Relaxed structures: SnCd4SeTe4

In SnCd4SeTe4, a fraction x of the Sn atoms was replaced by Pb. Every composition used one cell of 20 atoms with 2 of these sites, and the atoms and the lattice relaxed.

SnCd4SeTe4 (Fmmm), relaxed in PBEsol (VASP):
{"group": "Fmmm", "cell": {"a": 5.965, "b": 5.98, "c": 30.033}, "sites": [["Cd", "8i", 0, 0, 0.0965], ["Cd", "8i", 0, 0, 0.2975], ["Se", "4a", 0, 0, 0], ["Sn", "4b", 0, 0, 0.5], ["Te", "8i", 0, 0, 0.1983], ["Te", "8i", 0, 0, 0.399]]}

SnCd4SeTe4 (Fmmm), relaxed in r2SCAN (VASP):
{"group": "Fmmm", "cell": {"a": 6.041, "b": 6.054, "c": 30.477}, "sites": [["Cd", "8i", 0, 0, 0.0968], ["Cd", "8i", 0, 0, 0.2978], ["Se", "4a", 0, 0, 0], ["Sn", "4b", 0, 0, 0.5], ["Te", "8i", 0, 0, 0.1986], ["Te", "8i", 0, 0, 0.3992]]}

SnPbCd8Se2Te8 (Cmmm), relaxed in r2SCAN (VASP):
{"group": "Cmmm", "cell": {"a": 6.072, "b": 30.516, "c": 6.068}, "sites": [["Cd", "4i", 0, 0.0968, 0], ["Cd", "4i", 0, 0.2972, 0], ["Cd", "4j", 0, 0.2021, 0.5], ["Cd", "4j", 0, 0.4033, 0.5], ["Pb", "2b", 0, 0.5, 0], ["Se", "2a", 0, 0, 0], ["Se", "2c", 0, 0.5, 0.5], ["Sn", "2d", 0, 0, 0.5], ["Te", "4i", 0, 0.1987, 0], ["Te", "4i", 0, 0.3966, 0], ["Te", "4j", 0, 0.1004, 0.5], ["Te", "4j", 0, 0.3008, 0.5]]}

PbCd4SeTe4 (Fmmm), relaxed in PBEsol (VASP):
{"group": "Fmmm", "cell": {"a": 6.012, "b": 6.013, "c": 30.166}, "sites": [["Cd", "8i", 0, 0, 0.0962], ["Cd", "8i", 0, 0, 0.2972], ["Pb", "4b", 0, 0, 0.5], ["Se", "4a", 0, 0, 0], ["Te", "8i", 0, 0, 0.1991], ["Te", "8i", 0, 0, 0.3965]]}

PbCd4SeTe4 (Fmmm), relaxed in r2SCAN (VASP):
{"group": "Fmmm", "cell": {"a": 6.091, "b": 6.094, "c": 30.574}, "sites": [["Cd", "8i", 0, 0, 0.0965], ["Cd", "8i", 0, 0, 0.2974], ["Pb", "4b", 0, 0, 0.5], ["Se", "4a", 0, 0, 0], ["Te", "8i", 0, 0, 0.1994], ["Te", "8i", 0, 0, 0.3967]]}
